Monoclinic AsMnSe3 from first principles

This crystal was derived from BiMnS3 (C2/m; itself made from MnPS3 by substitution) by replacing S by Se, then replacing Bi by As.

How was it computed?
rev-vdW-DF2: plane-wave DFT (VASP), gave the structure

Computing times, on virtual CPUs of a shared Intel Xeon server
Method | k-points | One run
rev-vdW-DF2 (VASP) | 4×4×4 | 2.4 min on 8 CPUs
HSE06 (VASP) | 3×3×2 | 9.6 min on 16 CPUs
One run is the wall time to compute the 10-atom cell from scratch, at fixed geometry with those k-points, plus any analysis of its bands, orbitals and charges, which differs between methods.

The formation energy's elemental references include antiferromagnetic fcc Mn. Bulk AsMnSe3 was computed with one antiparallel order, which can lower its symmetry. At its relaxed geometry under rev-vdW-DF2, the parallel order ends about 130 meV per magnetic atom higher, and no other order was tried.

Where are the atoms?
The crystal is monoclinic (C2/m). Its primitive cell in POSCAR format:
AsMnSe3
1.0
1.094 -3.2365 -5.395
1.094 -3.2365 5.395
-6.4467 0.0467 0
Se Mn As
6 2 2
Direct
0.471 0.0834 0.2347
0.9166 0.529 0.7653
0.3351 0.3351 0.7555
0.6649 0.6649 0.2445
0.529 0.9166 0.7653
0.0834 0.471 0.2347
0.3347 0.6653 0
0.6653 0.3347 0
0.0659 0.0659 0.209
0.9341 0.9341 0.791

Mn has 6 Se at 2.40 to 2.51 Å.

What does the calculation predict?
Property | rev-vdW-DF2
Band gap (eV) | 0.07
Formation energy (eV/atom) | −0.223
Volume per atom (Å³) | 22.46